Relaxed structures: YN

In YN, every Y atom was replaced by B or La. Each began in the structure of YN, and the atoms and the lattice relaxed within its symmetry.

YN (P63/mmc), relaxed in AM05 (Quantum ESPRESSO):
{"group": "P6_3/mmc", "cell": {"a": 3.994, "c": 4.87}, "sites": [["N", "2d", "1/3", "2/3", 0.75], ["Y", "2c", "1/3", "2/3", 0.25]]}

YN (P63/mmc), relaxed in SCAN+rVV10 (VASP):
{"group": "P6_3/mmc", "cell": {"a": 4.008, "c": 4.893}, "sites": [["N", "2d", "1/3", "2/3", 0.75], ["Y", "2c", "1/3", "2/3", 0.25]]}

LaN (P63/mmc), unstable to distortion according to a learned potential, relaxed in AM05 (Quantum ESPRESSO):
{"group": "P6_3/mmc", "cell": {"a": 4.271, "c": 5.334}, "sites": [["La", "2c", "1/3", "2/3", 0.25], ["N", "2d", "1/3", "2/3", 0.75]]}

LaN (P63/mmc), unstable to distortion according to a learned potential, relaxed in SCAN+rVV10 (VASP):
{"group": "P6_3/mmc", "cell": {"a": 4.276, "c": 5.362}, "sites": [["La", "2c", "1/3", "2/3", 0.25], ["N", "2d", "1/3", "2/3", 0.75]]}

LaN (P63/mmc), held on the lattice of YN, relaxed in AM05 (Quantum ESPRESSO):
{"group": "P6_3/mmc", "cell": {"a": 3.994, "c": 4.87}, "sites": [["La", "2c", "1/3", "2/3", 0.25], ["N", "2d", "1/3", "2/3", 0.75]]}

LaN (P63/mmc), held on the lattice of YN, relaxed in SCAN+rVV10 (VASP):
{"group": "P6_3/mmc", "cell": {"a": 4.008, "c": 4.893}, "sites": [["La", "2c", "1/3", "2/3", 0.25], ["N", "2d", "1/3", "2/3", 0.75]]}
